Relaxed structures: CoNiB

One point defect at a time was put into strained CoNiB: B vacancy; Ni vacancy. The perfect cell has 24 atoms. Its lattice was held, and the atoms relaxed.

CoNiB (Fmmm), under -2.4% of biaxial strain in the (100) plane ({001} on the underlying tetragonal axes), spin-polarized, relaxed in PBEsol (VASP):
{"group": "Fmmm", "cell": {"a": 4.244, "b": 6.768, "c": 6.819}, "sites": [["B", "8f", 0.25, 0.25, 0.25], ["Co", "8i", 0, 0, 0.1672], ["Ni", "8h", 0, 0.1693, 0.5]]}

A neutral B vacancy in CoNiB (Fmmm), under -2.4% of biaxial strain in the (100) plane ({001} on the underlying tetragonal axes), 24-atom cell, spin-polarized, relaxed in PBEsol (VASP):
{"group": "I222", "cell": {"a": 6.768, "b": 6.819, "c": 8.489}, "sites": [["B", "2a", 0, 0, 0], ["B", "2c", 0, 0, 0.5], ["B", "2d", 0, 0.5, 0], ["B", "4i", 0, 0, 0.2521], ["B", "4j", 0, 0.5, 0.2467], ["Co", "8k", 0.2485, 0.4216, 0.624], ["Co", "8k", 0.2487, 0.0854, 0.6241], ["Ni", "8k", 0.0769, 0.2544, 0.3747], ["Ni", "8k", 0.082, 0.2484, 0.8757]]}

A neutral Ni vacancy in CoNiB (Fmmm), under -2.4% of biaxial strain in the (100) plane ({001} on the underlying tetragonal axes), 24-atom cell, spin-polarized, relaxed in PBEsol (VASP):
{"group": "Imm2", "cell": {"a": 6.819, "b": 8.489, "c": 6.768}, "sites": [["B", "8e", 0.2455, 0.3823, 0.2453], ["B", "8e", 0.249, 0.3757, 0.7527], ["Co", "4c", 0.1627, 0.5, 0.4969], ["Co", "4c", 0.1683, 0, 0.5031], ["Co", "8e", 0.1692, 0.2481, 0.999], ["Ni", "2a", 0, 0, 0.1722], ["Ni", "2a", 0, 0, 0.8311], ["Ni", "2b", 0, 0.5, 0.8536], ["Ni", "4d", 0, 0.252, 0.6694], ["Ni", "4d", 0, 0.2616, 0.3236]]}
